Computed properties of MgCu8 (I4/mmm)

This crystal was derived from MgZn8 (I4/mmm) by replacing Zn by Cu.

How was it computed?
We optimised the atoms and lattice with plane-wave r2SCAN, keeping the symmetry. For comparison we relaxed it with the hybrid HSE06 and the machine-learned potential PET-OMAD-S.

Computing times, on virtual CPUs of a shared AMD EPYC server
Method | k-points | One run
r2SCAN | 9×9×9 | 58 s on 1 CPU
HSE06 | 9×9×9 | 46 s on 16 CPUs
PET-OMAD-S | n/a | under 1 s on 1 CPU
One run is the wall time to compute the 9-atom cell from scratch, at fixed geometry with those k-points, plus any analysis of its bands, orbitals and charges, which differs between methods.

HSE06 tends to make a metal's bands too wide and its moments too large, so a GGA is often nearer to measurement. The density of states is a broadened average over interpolated bands, and can be 20% or more from the value at the Fermi level itself.

Where are the atoms?
The crystal is tetragonal (I4/mmm). Its primitive cell in extended XYZ format, in Å:
9
Lattice="-3.8584 3.8584 1.8248 3.8584 -3.8584 1.8248 3.8584 3.8584 -1.8248" pbc="T T T"
Mg 0 0 0
Cu 2.53 2.53 0
Cu 1.328 1.328 1.825
Cu 1.328 -1.328 1.825
Cu -1.328 1.328 1.825
Cu 2.609 0 0
Cu 5.108 0 0
Cu 0 2.609 0
Cu 0 5.108 0

What does the calculation predict?
Property | Method and value
Formation energy (eV/atom) | r2SCAN gives −0.008, HSE06 gives −0.024, PET-OMAD-S gives −0.010
Volume per atom (Å³) | r2SCAN gives 12.07, HSE06 gives 12.63, PET-OMAD-S gives 11.97
Bulk modulus (GPa) | PET-OMAD-S gives 130
Density of states at E_F (states/eV per atom) | r2SCAN gives 0.29, HSE06 gives 0.24

It has no band gap in r2SCAN, and the states at the Fermi level are mainly Cu s, Cu d and Cu p. It has none in HSE06 either.

What is known of its stability?
At 0 K, PET-OMAD-S finds no imaginary vibration in a supercell of 72 atoms.